Relaxed structures: RaF2

In RaF2, a fraction x of the Ra atoms was replaced by Ba. Every composition used one cell of 12 atoms with 4 of these sites, and the atoms and the lattice relaxed.

RaF2 (Fm-3m), relaxed in HSE06:
{"group": "Fm-3m", "cell": {"a": 6.4}, "sites": [["F", "8c", 0.25, 0.25, 0.25], ["Ra", "4a", 0, 0, 0]]}

RaF2 (Fm-3m), relaxed in PBEsol:
{"group": "Fm-3m", "cell": {"a": 6.33}, "sites": [["F", "8c", 0.25, 0.25, 0.25], ["Ra", "4a", 0, 0, 0]]}

RaF2 (Fm-3m), relaxed in r2SCAN:
{"group": "Fm-3m", "cell": {"a": 6.391}, "sites": [["F", "8c", 0.25, 0.25, 0.25], ["Ra", "4a", 0, 0, 0]]}

RaF2 (Fm-3m), relaxed in r2SCAN+D3(BJ):
{"group": "Fm-3m", "cell": {"a": 6.372}, "sites": [["F", "8c", 0.25, 0.25, 0.25], ["Ra", "4a", 0, 0, 0]]}

RaF2 (Fm-3m), relaxed in HISS:
{"group": "Fm-3m", "cell": {"a": 6.382}, "sites": [["F", "8c", 0.25, 0.25, 0.25], ["Ra", "4a", 0, 0, 0]]}

BaRa3F8 (Pm-3m), relaxed in PBEsol:
{"group": "Pm-3m", "cell": {"a": 6.282}, "sites": [["Ba", "1a", 0, 0, 0], ["F", "8g", 0.2465, 0.2465, 0.2465], ["Ra", "3c", 0, 0.5, 0.5]]}

BaRa3F8 (Pm-3m), relaxed in r2SCAN:
{"group": "Pm-3m", "cell": {"a": 6.342}, "sites": [["Ba", "1a", 0, 0, 0], ["F", "8g", 0.2464, 0.2464, 0.2464], ["Ra", "3c", 0, 0.5, 0.5]]}

BaRa3F8 (Pm-3m), relaxed in r2SCAN+D3(BJ):
{"group": "Pm-3m", "cell": {"a": 6.323}, "sites": [["Ba", "1a", 0, 0, 0], ["F", "8g", 0.2464, 0.2464, 0.2464], ["Ra", "3c", 0, 0.5, 0.5]]}

BaRa3F8 (Pm-3m), relaxed in HISS:
{"group": "Pm-3m", "cell": {"a": 6.334}, "sites": [["Ba", "1a", 0, 0, 0], ["F", "8g", 0.2466, 0.2466, 0.2466], ["Ra", "3c", 0, 0.5, 0.5]]}

Ba3RaF8 (Pm-3m), relaxed in HSE06:
{"group": "Pm-3m", "cell": {"a": 6.256}, "sites": [["Ba", "3d", 0, 0, 0.5], ["F", "8g", 0.2467, 0.2467, 0.2467], ["Ra", "1b", 0.5, 0.5, 0.5]]}

Ba3RaF8 (Pm-3m), relaxed in PBEsol:
{"group": "Pm-3m", "cell": {"a": 6.186}, "sites": [["Ba", "3d", 0, 0, 0.5], ["F", "8g", 0.2465, 0.2465, 0.2465], ["Ra", "1b", 0.5, 0.5, 0.5]]}

Ba3RaF8 (Pm-3m), relaxed in r2SCAN:
{"group": "Pm-3m", "cell": {"a": 6.244}, "sites": [["Ba", "3d", 0, 0, 0.5], ["F", "8g", 0.2464, 0.2464, 0.2464], ["Ra", "1b", 0.5, 0.5, 0.5]]}

Ba3RaF8 (Pm-3m), relaxed in r2SCAN+D3(BJ):
{"group": "Pm-3m", "cell": {"a": 6.225}, "sites": [["Ba", "3d", 0, 0, 0.5], ["F", "8g", 0.2464, 0.2464, 0.2464], ["Ra", "1b", 0.5, 0.5, 0.5]]}

Ba3RaF8 (Pm-3m), relaxed in HISS:
{"group": "Pm-3m", "cell": {"a": 6.239}, "sites": [["Ba", "3d", 0, 0, 0.5], ["F", "8g", 0.2466, 0.2466, 0.2466], ["Ra", "1b", 0.5, 0.5, 0.5]]}

BaF2 (Fm-3m), relaxed in r2SCAN+D3(BJ):
{"group": "Fm-3m", "cell": {"a": 6.176}, "sites": [["Ba", "4a", 0, 0, 0], ["F", "8c", 0.25, 0.25, 0.25]]}

BaF2 (Fm-3m), relaxed in HISS:
{"group": "Fm-3m", "cell": {"a": 6.19}, "sites": [["Ba", "4a", 0, 0, 0], ["F", "8c", 0.25, 0.25, 0.25]]}
